Relaxed structures: Fe2Ni

Films of Fe2Ni with (0001) faces were cut to different thicknesses. Each has the bulk's composition, and bare surfaces. Indices refer to the conventional cell of the ordered crystal (P-3m1). On the cubic axes of the simpler crystal in which Fe and Ni aren't told apart, (0001) is of the type {111}. The in-plane lattice was held at the bulk's, and all atoms relaxed.

The (0001) surface of Fe2Ni (P-3m1), 4.8 Å film, spin-polarized, relaxed in PBEsol (Quantum ESPRESSO):
6
Lattice="3.9675 0 0 -1.9837 3.436 0 0 0 17.1056" pbc="T T F"
Fe 1.984 1.145 6.747
Ni 0 0 7.38
Fe 0 2.291 8.048
Fe 1.984 1.145 9.057
Ni 0 0 9.725
Fe 0 2.291 10.358

The (0001) surface of Fe2Ni (P-3m1), 7.2 Å film, spin-polarized, relaxed in PBEsol (Quantum ESPRESSO):
9
Lattice="3.9675 0 0 -1.9837 3.436 0 0 0 19.522" pbc="T T F"
Fe 1.984 1.145 6.662
Ni 0 0 7.378
Fe 0 2.291 8.039
Fe 1.984 1.145 8.961
Ni 0 0 9.761
Fe 0 2.291 10.561
Fe 1.984 1.145 11.483
Ni 0 0 12.144
Fe 0 2.291 12.86

The (0001) surface of Fe2Ni (P-3m1), 9.7 Å film, spin-polarized, relaxed in PBEsol (Quantum ESPRESSO):
12
Lattice="3.9675 0 0 -1.9837 3.436 0 0 0 21.9384" pbc="T T F"
Fe 1.984 1.145 6.641
Ni 0 0 7.383
Fe 0 2.291 8.056
Fe 1.984 1.145 8.934
Ni 0 0 9.785
Fe 0 2.291 10.545
Fe 1.984 1.145 11.393
Ni 0 0 12.153
Fe 0 2.291 13.004
Fe 1.984 1.145 13.883
Ni 0 0 14.556
Fe 0 2.291 15.298

The (0001) surface of Fe2Ni (P-3m1), 12.1 Å film, spin-polarized, relaxed in PBEsol (Quantum ESPRESSO):
15
Lattice="3.9675 0 0 -1.9837 3.436 0 0 0 24.3548" pbc="T T F"
Fe 1.984 1.145 6.63
Ni 0 0 7.38
Fe 0 2.291 8.047
Fe 1.984 1.145 8.922
Ni 0 0 9.783
Fe 0 2.291 10.565
Fe 1.984 1.145 11.362
Ni 0 0 12.177
Fe 0 2.291 12.993
Fe 1.984 1.145 13.79
Ni 0 0 14.572
Fe 0 2.291 15.433
Fe 1.984 1.145 16.307
Ni 0 0 16.975
Fe 0 2.291 17.725
